Ti4Mo5 (I4/mmm)

This crystal was built from Nb4Mo5 (I4/mmm) by replacing Nb by Ti.

How was it computed?
We optimised the atoms and lattice with plane-wave r2SCAN in VASP, keeping the symmetry. For comparison we relaxed it with PBEsol (Quantum ESPRESSO) and the machine-learned potential PET-MAD-S 1.6.

Computing times, on virtual CPUs of a shared Intel Xeon server
Method | k-points | One run
r2SCAN (VASP) | 10×10×10 | not given
PBEsol (Quantum ESPRESSO) | 10×10×10 | 3.4 min on 16 CPUs
rMS-RPBEl (VASP) | 10×10×10 | not given
PET-MAD-S 1.6 | n/a | under 1 s on 1 CPU
One run is the wall time to compute the 9-atom cell from scratch, at fixed geometry with those k-points, plus any analysis of its bands, orbitals and charges, which differs between methods.

The density of states is a broadened average over interpolated bands, and can be 20% or more from the value at the Fermi level itself.

Where are the atoms?
data_Ti4Mo5
_symmetry_space_group_name_H-M 'I4/mmm'
_symmetry_Int_Tables_number 139
_cell_length_a 9.562
_cell_length_b 9.562
_cell_length_c 3.156
_cell_angle_alpha 90
_cell_angle_beta 90
_cell_angle_gamma 90
loop_
_atom_site_label
_atom_site_fract_x
_atom_site_fract_y
_atom_site_fract_z
Ti1 0 0.3195 0
Mo1 0 0 0
Mo2 0.3325 0.3325 0

What is known of its stability?
At 0 K, PET-MAD-S 1.6 finds no imaginary vibration in a supercell of 18 atoms.

What does the calculation predict?
Property | r2SCAN | PBEsol | PET-MAD-S 1.6
Formation energy (eV/atom) | −0.071 | −0.087 | −0.121
Volume per atom (Å³) | 16.03 | 15.54 | 16.12
Bulk modulus (GPa) | n/a | n/a | 148
Density of states within 0.4 eV of E_F (states/eV per atom) | 1.09 | 1.12 | n/a

It has no band gap in r2SCAN, and the states at the Fermi level are mainly Ti d and Mo d.